Relaxed structures: CdTe

One point defect at a time was put into strained CdTe: Cd vacancy; Te vacancy. The perfect cell has 32 atoms. Its lattice was held, and the atoms relaxed.

CdTe (I-4m2), under +0.75% of biaxial strain in the (001) plane, relaxed in LDA (CP2K):
{"group": "I-4m2", "cell": {"a": 4.628, "c": 6.322}, "sites": [["Cd", "2a", 0, 0, 0], ["Te", "2d", 0, 0.5, 0.75]]}

A neutral Cd vacancy in CdTe (I-4m2), under +0.75% of biaxial strain in the (001) plane, 32-atom cell, relaxed in PBEsol (VASP):
{"group": "I-42m", "cell": {"a": 13.089, "c": 12.846}, "sites": [["Cd", "2b", 0, 0, 0.5], ["Cd", "4c", 0, 0.5, 0], ["Cd", "8i", 0.2451, 0.2451, 0.0058], ["Cd", "16j", 0.0051, 0.2448, 0.2443], ["Te", "8i", 0.1127, 0.1127, 0.1114], ["Te", "8i", 0.1257, 0.1257, 0.6266], ["Te", "16j", 0.1261, 0.3739, 0.874]]}

A neutral Cd vacancy in CdTe (I-4m2), under +0.75% of biaxial strain in the (001) plane, 32-atom cell, relaxed in LDA (CP2K):
{"group": "I-42m", "cell": {"a": 13.089, "c": 12.645}, "sites": [["Cd", "2b", 0, 0, 0.5], ["Cd", "4c", 0, 0.5, 0], ["Cd", "8i", 0.2453, 0.2453, 0.006], ["Cd", "16j", 0.0053, 0.2448, 0.2442], ["Te", "8i", 0.1124, 0.1124, 0.1103], ["Te", "8i", 0.1256, 0.1256, 0.6268], ["Te", "16j", 0.126, 0.3738, 0.874]]}

A neutral Te vacancy in CdTe (I-4m2), under +0.75% of biaxial strain in the (001) plane, 32-atom cell, relaxed in PBEsol (VASP):
{"group": "C2", "cell": {"a": 18.34, "b": 13.089, "c": 12.846, "beta": 134.46}, "sites": [["Cd", "4c", 0.0771, 0.1334, 0.1534], ["Cd", "4c", 0.115, 0.1202, 0.74], ["Cd", "4c", 0.1247, 0.6194, 0.7401], ["Cd", "4c", 0.1278, 0.8719, 0.0002], ["Cd", "4c", 0.1288, 0.8682, 0.495], ["Cd", "4c", 0.1305, 0.6322, 0.2615], ["Cd", "4c", 0.1342, 0.3682, 0.5052], ["Cd", "4c", 0.1506, 0.3999, 0.0004], ["Te", "2a", 0, 0.7486, 0], ["Te", "2b", 0, 0.2534, 0.5], ["Te", "2b", 0, 0.7525, 0.5], ["Te", "4c", 0.0044, 0.9977, 0.2482], ["Te", "4c", 0.0046, 0.501, 0.258], ["Te", "4c", 0.2324, 0.2355, 0.4638], ["Te", "4c", 0.2437, 0.9983, 0.2486], ["Te", "4c", 0.2458, 0.0025, 0.7408], ["Te", "4c", 0.249, 0.2404, 0.0001]]}

A neutral Te vacancy in CdTe (I-4m2), under +0.75% of biaxial strain in the (001) plane, 32-atom cell, relaxed in LDA (CP2K):
{"group": "C2", "cell": {"a": 18.199, "b": 13.089, "c": 12.645, "beta": 134.01}, "sites": [["Cd", "4c", 0.0771, 0.1346, 0.1529], ["Cd", "4c", 0.1147, 0.1204, 0.7401], ["Cd", "4c", 0.1247, 0.6188, 0.7401], ["Cd", "4c", 0.1284, 0.8719, 0.0005], ["Cd", "4c", 0.1286, 0.8685, 0.4949], ["Cd", "4c", 0.13, 0.632, 0.261], ["Cd", "4c", 0.1345, 0.3683, 0.5054], ["Cd", "4c", 0.1491, 0.3979, 0.0009], ["Te", "2a", 0, 0.7491, 0], ["Te", "2b", 0, 0.2538, 0.5], ["Te", "2b", 0, 0.7521, 0.5], ["Te", "4c", 0.0044, 0.9978, 0.2476], ["Te", "4c", 0.0045, 0.5003, 0.2576], ["Te", "4c", 0.2329, 0.2358, 0.4638], ["Te", "4c", 0.2432, 0.9989, 0.2485], ["Te", "4c", 0.2453, 0.0031, 0.74], ["Te", "4c", 0.2487, 0.2403, 0.0003]]}
